Computed properties of Mg2Zn2OF6 (Pmmn)

This crystal was derived from Mg4OF6 (P42/nmc; itself made from Cd4OF6 by substitution) by replacing 50% of the Mg by Ca in an ordered pattern, then replacing Ca by Zn.

PBEsol: plane-wave DFT (VASP), gave the structure
HSE06@PBE: hybrid DFT (GPAW), at the PBEsol geometry
SevenNet-l3i5: machine-learned potential, relaxed for itself

Computing times, on virtual CPUs of a shared server
Method | k-points | One run
PBEsol (VASP) | 3×3×4 | not given
HSE06@PBE (GPAW) | 2×2×2 | 5.2 min on 6 CPUs
SevenNet-l3i5 | n/a | 1.9 s on 1 CPU
One run is the wall time to compute the 22-atom cell from scratch, at fixed geometry with those k-points, plus any analysis of its bands, orbitals and charges, which differs between methods.

The crystal is orthorhombic, Pmmn (No. 59, origin choice 1), with a = 6.623 Å, b = 7.094 Å, c = 4.981 Å. Its sites are O 2a (0, 0, 0.240); F 2b (1/2, 0, 0.132), 2b (0, 1/2, 0.367), 8g (0.289, 0.296, 0.240); Zn 4f (0.240, 0, 0.448); Mg 4e (0, 0.256, 0.052). Mg has 6 F at 1.96 to 2.33 and 1 O at 2.04 Å; Zn has 3 F at 1.95 to 2.13 and 1 O at 1.90 Å.

At 0 K, SevenNet-l3i5 finds it unstable, with imaginary vibration at the zone centre (down to 62i cm⁻¹).

Band gap (eV): PBEsol gives 3.68, HSE06@PBE gives 5.96
Formation energy (eV/atom): PBEsol gives −2.744, SevenNet-l3i5 gives −2.736
Volume per atom (Å³): PBEsol gives 10.64, SevenNet-l3i5 gives 11.15
Harmonic-mean electron mass (m_e): PBEsol gives 0.446
Harmonic-mean hole mass (m_e): PBEsol gives 2.80

In PBEsol the gap is direct; the valence edge is mainly Zn d, F p and O p; the conduction edge is mainly Zn s and F s.